Computed properties of Sc2Te3 (P21/m)

The starting structure is a calculated one from the Alexandria database (agm002313706).

We optimised the atoms and lattice with plane-wave r2SCAN in our DFT code, keeping the symmetry. We then ran the hybrid HSE06 (our DFT code) on the result.

Computing times, on virtual CPUs of a shared AMD EPYC server
Method | k-points | One run
r2SCAN (our DFT code) | 4×7×3 | 82 s on 1 CPU
SCAN (VASP) | 4×7×3 | not given
SCAN+rVV10 (VASP) | 4×7×3 | not given
HSE06 (our DFT code) | 2×4×2 | 94 s on 1 CPU
DD-r2SCANH (our DFT code) | 2×4×2 | 68 s on 2 CPUs
One run is the wall time to compute the 10-atom cell from scratch, at fixed geometry with those k-points, plus any analysis of its bands, orbitals and charges, which differs between methods. One run of DD-r2SCANH (our DFT code) leaves out the run for its permittivity.

Spin-orbit coupling is left out of the properties listed below, though the crystal holds Te. For the thermal conductivity, force constants were fitted to randomly displaced supercells, with k-meshes of their own, for the phonons' Boltzmann equation with three-phonon, four-phonon and isotope scattering. The crystal is perfect, ordered and at its 0 K volume, and conduction and scattering by electrons are left out. With r2SCAN or PBEsol, half of about 90 measured crystals came within a fifth and nine in ten within a factor of 2, not counting the softest and most anharmonic, for which no value is given. Heat that tunnels between modes is added, by Wigner's formula. A learned potential lacks long-range dipole forces, and is typically 10 to 25% from DFT.

data_Sc2Te3
_symmetry_space_group_name_H-M 'P21/m'
_symmetry_Int_Tables_number 11
_cell_length_a 7.264
_cell_length_b 4.142
_cell_length_c 10.463
_cell_angle_alpha 90
_cell_angle_beta 103.02
_cell_angle_gamma 90
loop_
_atom_site_label
_atom_site_fract_x
_atom_site_fract_y
_atom_site_fract_z
Sc1 0.1309 0.75 0.1474
Sc2 0.7297 0.25 0.489
Te1 0.4803 0.25 0.6721
Te2 0.2488 0.25 0.9987
Te3 0.035 0.25 0.3408

Property | Method and value
Band gap (eV) | r2SCAN gives 0.57, HSE06 gives 0.97
Formation energy (eV/atom) | r2SCAN gives −1.444
Volume per atom (Å³) | r2SCAN gives 30.67
Mean lattice thermal conductivity at 300 K (W/(m K)) | r2SCAN gives 3.07

In r2SCAN the valence edge is mainly Te p; the conduction edge is mainly Sc d. Local-orbital PBEsol in the program SIESTA disagrees on the band gap, giving 0.00 eV. PBEsol in our DFT code disagrees on the band gap, giving 0.00 eV.

At 0 K, r2SCAN finds no imaginary vibration at the zone centre.